Relaxed structures: Zr2TiMoSi4

In Zr2TiMoSi4, a fraction x of the Mo atoms was replaced by Nb. Every composition used one cell of 16 atoms with 2 of these sites, and the atoms and the lattice relaxed.

Zr2TiMoSi4 (Pm), relaxed in PBE (VASP):
{"group": "Pm", "cell": {"a": 5.14, "b": 3.737, "c": 6.732, "beta": 90.57}, "sites": [["Mo", "1b", 0.6205, 0.5, 0.3231], ["Si", "1a", 0.6451, 0, 0.0451], ["Si", "1a", 0.8545, 0, 0.542], ["Si", "1b", 0.1327, 0.5, 0.4554], ["Si", "1b", 0.3685, 0.5, 0.9593], ["Ti", "1b", 0.8795, 0.5, 0.824], ["Zr", "1a", 0.1289, 0, 0.1748], ["Zr", "1a", 0.3702, 0, 0.6763]]}

Zr2TiNbSi4 (Pm), relaxed in PBE (VASP):
{"group": "Pm", "cell": {"a": 5.187, "b": 3.74, "c": 6.803, "beta": 90.04}, "sites": [["Nb", "1b", 0.6236, 0.5, 0.3232], ["Si", "1a", 0.6457, 0, 0.0399], ["Si", "1a", 0.8577, 0, 0.5471], ["Si", "1b", 0.1332, 0.5, 0.4578], ["Si", "1b", 0.3643, 0.5, 0.957], ["Ti", "1b", 0.8764, 0.5, 0.8241], ["Zr", "1a", 0.1272, 0, 0.1759], ["Zr", "1a", 0.3719, 0, 0.675]]}
